Relaxed structures: CaAu5

Biaxial strain was applied to CaAu5 in the (111) plane. Positive strain is tensile. The atoms and the rest of the lattice relaxed, so that the only stress is the imposed one.

CaAu5 (F-43m), -1% biaxial strain in the (111) plane, relaxed in PBEsol:
{"group": "R3m", "cell": {"a": 5.404, "c": 13.495}, "sites": [["Au", "3a", 0, 0, 0.2495], ["Au", "3a", 0, 0, 0.6249], ["Au", "9b", 0.0008, 0.5004, 0.1254], ["Ca", "3a", 0, 0, 0.9996]]}

CaAu5 (F-43m), -2% biaxial strain in the (111) plane, relaxed in PBEsol:
{"group": "R3m", "cell": {"a": 5.35, "c": 13.631}, "sites": [["Au", "3a", 0, 0, 0.2487], ["Au", "3a", 0, 0, 0.6251], ["Au", "9b", 0.0007, 0.5003, 0.1256], ["Ca", "3a", 0, 0, 0.9993]]}

CaAu5 (F-43m), -3% biaxial strain in the (111) plane, relaxed in PBEsol:
{"group": "R3m", "cell": {"a": 5.295, "c": 13.785}, "sites": [["Au", "3a", 0, 0, 0.3748], ["Au", "3a", 0, 0, 0.7517], ["Au", "9b", 0.167, 0.3339, 0.2075], ["Ca", "3a", 0, 0, 0.0011]]}

CaAu5 (F-43m), -3% biaxial strain in the (111) plane, other dimensions held, relaxed in PBEsol:
{"group": "R3m", "cell": {"a": 5.295, "c": 13.371}, "sites": [["Au", "3a", 0, 0, 0.3752], ["Au", "3a", 0, 0, 0.7502], ["Au", "9b", 0.167, 0.334, 0.208], ["Ca", "3a", 0, 0, 0.0006]]}
